Relaxed structures: Sn2GeSi3N8

In Sn2GeSi3N8, one N atom in 16 (site 1 of 6) was replaced by C, O or S. All runs used one cell of 28 atoms, in which the atoms and the lattice relaxed.

Sn2GeSi3N8 (Cm), relaxed in r2SCAN (VASP):
{"group": "Cm", "cell": {"a": 10.091, "b": 5.824, "c": 5.91, "beta": 124.83}, "sites": [["Ge", "2a", 0.125, 0.5, 0.3781], ["N", "2a", 0.3736, 0.5, 0.608], ["N", "2a", 0.3758, 0, 0.5823], ["N", "2a", 0.3822, 0.5, 0.1502], ["N", "2a", 0.3841, 0, 0.1678], ["N", "4b", 0.0992, 0.2689, 0.5862], ["N", "4b", 0.138, 0.2486, 0.148], ["Si", "2a", 0.0075, 0, 0.0171], ["Si", "4b", 0.3767, 0.2442, 0.3769], ["Sn", "2a", 0.1263, 0.5, 0.8785], ["Sn", "2a", 0.2476, 0, 0.7457]]}

Sn2GeSi3N8 (Cm), relaxed in PBEsol (VASP):
{"group": "Cm", "cell": {"a": 10.098, "b": 5.824, "c": 5.908, "beta": 124.81}, "sites": [["Ge", "2a", 0.1248, 0.5, 0.3774], ["N", "2a", 0.3743, 0.5, 0.6092], ["N", "2a", 0.3757, 0, 0.5821], ["N", "2a", 0.3824, 0.5, 0.1515], ["N", "2a", 0.384, 0, 0.1679], ["N", "4b", 0.0991, 0.2687, 0.5858], ["N", "4b", 0.1386, 0.2486, 0.149], ["Si", "2a", 0.0071, 0, 0.0157], ["Si", "4b", 0.3763, 0.2452, 0.3764], ["Sn", "2a", 0.1261, 0.5, 0.8781], ["Sn", "2a", 0.2477, 0, 0.7459]]}

C substituting for N (site 1 of 6) in Sn2GeSi3N8 (Cm), 1 in 16, spin-polarized, relaxed in r2SCAN (VASP):
28
Lattice="0 -5.8466 0 -5.0802 -2.9233 0.0236 -3.3415 0 -9.6653" pbc="T T T"
Si -8.37 -2.923 -9.59
N -7.52 -7.319 -8.932
C -5.044 -5.847 -8.867
N -7.52 -4.375 -8.932
N -5.091 -2.923 -8.845
Si -5.882 -7.354 -7.867
Si -5.882 -4.339 -7.867
Ge -3.356 -2.923 -7.815
N -4.335 -4.275 -6.82
N -6.587 -2.923 -6.846
N -4.335 -1.571 -6.82
N -6.741 -5.847 -6.642
Sn -3.357 -5.847 -6.067
Sn -5.069 -2.923 -5.406
Si -1.663 -2.923 -4.774
N -5.857 -7.301 -4.093
N -5.857 -4.393 -4.093
N -3.389 -2.923 -4.087
N -3.423 -5.847 -4.013
Si -4.206 -7.279 -3.006
Ge -1.684 -5.847 -3.001
Si -4.206 -4.414 -3.006
N -4.914 -5.847 -2.001
N -2.654 -4.501 -1.984
N -2.654 -1.346 -1.984
N -5.006 -2.923 -1.886
Sn -1.689 -2.923 -1.219
Sn -3.41 -5.847 -0.568

C substituting for N (site 1 of 6) in Sn2GeSi3N8 (Cm), 1 in 16, spin-polarized, relaxed in PBEsol (VASP):
28
Lattice="0 -5.8351 0 -5.0817 -2.9175 0.0229 -3.344 0 -9.6816" pbc="T T T"
Si -8.383 -2.918 -9.609
N -7.527 -7.302 -8.942
C -5.05 -5.835 -8.893
N -7.527 -4.368 -8.942
N -5.105 -2.918 -8.857
Si -5.898 -7.322 -7.864
Si -5.898 -4.348 -7.864
Ge -3.367 -2.918 -7.849
N -6.595 -2.918 -6.851
N -4.34 -4.265 -6.832
N -4.34 -1.57 -6.832
N -6.736 -5.835 -6.659
Sn -3.364 -5.835 -6.071
Sn -5.07 -2.918 -5.415
Si -1.664 -2.918 -4.784
N -5.856 -7.284 -4.098
N -5.856 -4.386 -4.098
N -3.388 -2.918 -4.094
N -3.426 -5.835 -4.018
Si -4.207 -7.273 -3.011
Ge -1.684 -5.835 -3.011
Si -4.207 -4.397 -3.011
N -4.907 -5.835 -1.999
N -2.652 -4.483 -2.001
N -2.652 -1.352 -2.001
N -5.001 -2.918 -1.896
Sn -1.683 -2.918 -1.214
Sn -3.381 -5.835 -0.571

O substituting for N (site 1 of 6) in Sn2GeSi3N8 (Cm), 1 in 16, relaxed in r2SCAN (VASP):
28
Lattice="0 -5.8544 0 -5.0169 -2.9272 0.0624 -3.2286 0 -10.0087" pbc="T T T"
O -4.644 -5.854 -9.623
N -7.324 -7.365 -9.323
N -7.324 -4.344 -9.323
N -5.01 -2.927 -9.097
Ge -3.299 -2.927 -8.163
Si -5.918 -7.439 -8.034
Si -5.918 -4.27 -8.034
N -6.504 -5.854 -7.459
N -4.284 -4.268 -7.079
N -4.284 -1.587 -7.079
N -6.575 -2.927 -6.99
Sn -3.42 -5.854 -6.177
Sn -4.956 -2.927 -5.545
Si -1.606 -2.927 -4.592
N -5.728 -7.353 -4.086
N -3.36 -5.854 -4.07
N -5.728 -4.356 -4.086
N -3.349 -2.927 -4.088
Ge -1.622 -5.854 -3.05
Si -4.125 -7.303 -3.016
Si -4.125 -4.406 -3.016
N -4.836 -5.854 -1.997
N -2.576 -4.511 -2.008
N -2.576 -1.343 -2.008
N -4.869 -2.927 -1.904
Sn -1.651 -2.927 -1.185
Sn -3.295 -5.854 -0.56
Si -4.864 -2.927 -0.066

O substituting for N (site 1 of 6) in Sn2GeSi3N8 (Cm), 1 in 16, relaxed in PBEsol (VASP):
28
Lattice="0 -5.8579 0 -5.0207 -2.929 0.0478 -3.2601 0 -10.0014" pbc="T T T"
O -4.688 -5.858 -9.584
N -7.361 -7.361 -9.316
N -7.361 -4.355 -9.316
N -5.047 -2.929 -9.098
Ge -3.325 -2.929 -8.162
Si -5.939 -7.434 -8.04
Si -5.939 -4.282 -8.04
N -6.546 -5.858 -7.411
N -4.31 -4.274 -7.09
N -4.31 -1.584 -7.09
N -6.605 -2.929 -6.997
Sn -3.45 -5.858 -6.179
Sn -4.978 -2.929 -5.565
Si -1.602 -2.929 -4.576
N -5.737 -7.357 -4.105
N -3.369 -5.858 -4.074
N -5.737 -4.359 -4.105
N -3.35 -2.929 -4.109
Ge -1.63 -5.858 -3.056
Si -4.134 -7.307 -3.031
Si -4.134 -4.409 -3.031
N -4.849 -5.858 -2.014
N -2.583 -4.512 -2.018
N -2.583 -1.346 -2.018
N -4.874 -2.929 -1.919
Sn -1.664 -2.929 -1.186
Sn -3.308 -5.858 -0.575
Si -4.867 -2.929 -0.075

S substituting for N (site 1 of 6) in Sn2GeSi3N8 (Cm), 1 in 16, relaxed in r2SCAN (VASP):
28
Lattice="0 -5.8915 0 -5.1011 -2.9458 -0.039 -3.4766 0 -10.0506" pbc="T T T"
Si -7.957 -2.946 -9.982
S -4.94 -5.892 -9.506
N -7.507 -7.291 -9.206
N -7.507 -4.492 -9.206
N -5.207 -2.946 -9.106
Ge -3.463 -2.946 -8.088
Si -6.04 -7.446 -8.03
Si -6.04 -4.337 -8.03
N -4.453 -4.306 -7.085
N -6.752 -2.946 -7.059
N -4.453 -1.586 -7.085
N -6.778 -5.892 -7.006
Sn -3.536 -5.892 -6.232
Sn -5.142 -2.946 -5.615
Si -1.722 -2.946 -4.969
N -5.961 -7.333 -4.374
N -5.961 -4.45 -4.374
N -3.415 -2.946 -4.4
N -3.547 -5.892 -4.173
Si -4.338 -7.347 -3.206
Ge -1.782 -5.892 -3.164
Si -4.338 -4.436 -3.206
N -5.092 -2.946 -2.367
N -2.786 -4.542 -2.151
N -2.786 -1.35 -2.151
N -5.112 -5.892 -2.127
Sn -1.901 -2.946 -1.239
Sn -3.572 -5.892 -0.74

S substituting for N (site 1 of 6) in Sn2GeSi3N8 (Cm), 1 in 16, relaxed in PBEsol (VASP) (doubtful: this method may have relaxed the cell to another structure than the given one):
28
Lattice="0 -5.9196 0 -5.109 -2.9598 -0.0052 -3.4167 0 -9.8863" pbc="T T T"
S -4.901 -5.92 -9.284
N -7.508 -7.365 -9.11
N -7.508 -4.474 -9.11
N -5.184 -2.96 -8.964
Ge -3.448 -2.96 -7.984
Si -6.039 -7.497 -7.919
Si -6.039 -4.343 -7.919
N -4.441 -4.316 -6.96
N -4.441 -1.604 -6.96
N -6.768 -5.92 -6.868
N -6.746 -2.96 -6.928
Sn -3.528 -5.92 -6.155
Sn -5.121 -2.96 -5.507
Si -1.682 -2.96 -4.856
N -5.914 -7.388 -4.219
N -5.914 -4.451 -4.219
N -3.404 -2.96 -4.246
N -3.507 -5.92 -4.098
Si -4.281 -7.372 -3.115
Ge -1.743 -5.92 -3.08
Si -4.281 -4.468 -3.115
N -5.068 -5.92 -2.068
N -2.732 -4.57 -2.086
N -5.012 -2.96 -2.081
N -2.732 -1.35 -2.086
Sn -1.851 -2.96 -1.205
Sn -3.538 -5.92 -0.68
Si -4.547 -2.96 -0.141
